Relaxed structures: Rh3Al4

Films of Rh3Al4 with (0001) faces were cut to different thicknesses. Each has the bulk's composition, and bare surfaces. The in-plane lattice was held at the bulk's, and all atoms relaxed.

The (0001) surface of Rh3Al4 (R-3m), 6.7 Å film, relaxed in r2SCAN:
7
Lattice="4.1869 0 0 -2.0935 3.626 0 0 0 18.2045" pbc="T T F"
Al 2.093 1.209 6.616
Rh 0 0 7.469
Al 0 2.417 8.138
Rh 2.093 1.209 9.102
Al 0 0 10.066
Rh 0 2.417 10.736
Al 2.093 1.209 11.588

The (0001) surface of Rh3Al4 (R-3m), 6.7 Å film, relaxed in PBEsol:
7
Lattice="4.1801 0 0 -2.0901 3.6201 0 0 0 18.2045" pbc="T T F"
Al 2.09 1.207 6.608
Rh 0 0 7.472
Al 0 2.413 8.145
Rh 2.09 1.207 9.102
Al 0 0 10.059
Rh 0 2.413 10.733
Al 2.09 1.207 11.597

The (0001) surface of Rh3Al4 (R-3m), 13.4 Å film, relaxed in r2SCAN:
14
Lattice="4.1869 0 0 -2.0935 3.626 0 0 0 24.9233" pbc="T T F"
Al 2.093 1.209 6.624
Rh 0 0 7.458
Al 0 2.417 8.093
Rh 2.093 1.209 9.13
Al 0 0 10.036
Rh 0 2.417 10.714
Al 2.093 1.209 11.719
Al 0 2.417 13.204
Rh 2.093 1.209 14.209
Al 0 0 14.887
Rh 0 2.417 15.793
Al 2.093 1.209 16.83
Rh 0 0 17.466
Al 0 2.417 18.299

The (0001) surface of Rh3Al4 (R-3m), 13.4 Å film, relaxed in PBEsol:
14
Lattice="4.1801 0 0 -2.0901 3.6201 0 0 0 24.9233" pbc="T T F"
Al 2.09 1.207 6.625
Rh 0 0 7.473
Al 0 2.413 8.108
Rh 2.09 1.207 9.138
Al 0 0 10.048
Rh 0 2.413 10.714
Al 2.09 1.207 11.721
Al 0 2.413 13.203
Rh 2.09 1.207 14.209
Al 0 0 14.875
Rh 0 2.413 15.785
Al 2.09 1.207 16.815
Rh 0 0 17.451
Al 0 2.413 18.298

The (0001) surface of Rh3Al4 (R-3m), 20.2 Å film, relaxed in r2SCAN:
21
Lattice="4.1869 0 0 -2.0935 3.626 0 0 0 31.6422" pbc="T T F"
Al 2.093 1.209 6.61
Rh 0 0 7.444
Al 0 2.417 8.084
Rh 2.093 1.209 9.123
Al 0 0 10.02
Rh 0 2.417 10.701
Al 2.093 1.209 11.709
Al 0 2.417 13.213
Rh 2.093 1.209 14.189
Al 0 0 14.843
Rh 0 2.417 15.821
Al 2.093 1.209 16.799
Rh 0 0 17.453
Al 0 2.417 18.429
Al 0 0 19.934
Rh 0 2.417 20.941
Al 2.093 1.209 21.622
Rh 0 0 22.52
Al 0 2.417 23.558
Rh 2.093 1.209 24.198
Al 0 0 25.032

The (0001) surface of Rh3Al4 (R-3m), 20.2 Å film, relaxed in PBEsol:
21
Lattice="4.1801 0 0 -2.0901 3.6201 0 0 0 31.6422" pbc="T T F"
Al 2.09 1.207 6.619
Rh 0 0 7.468
Al 0 2.413 8.109
Rh 2.09 1.207 9.14
Al 0 0 10.041
Rh 0 2.413 10.711
Al 2.09 1.207 11.72
Al 0 2.413 13.22
Rh 2.09 1.207 14.199
Al 0 0 14.841
Rh 0 2.413 15.821
Al 2.09 1.207 16.801
Rh 0 0 17.443
Al 0 2.413 18.423
Al 0 0 19.922
Rh 0 2.413 20.931
Al 2.09 1.207 21.601
Rh 0 0 22.503
Al 0 2.413 23.534
Rh 2.09 1.207 24.175
Al 0 0 25.024
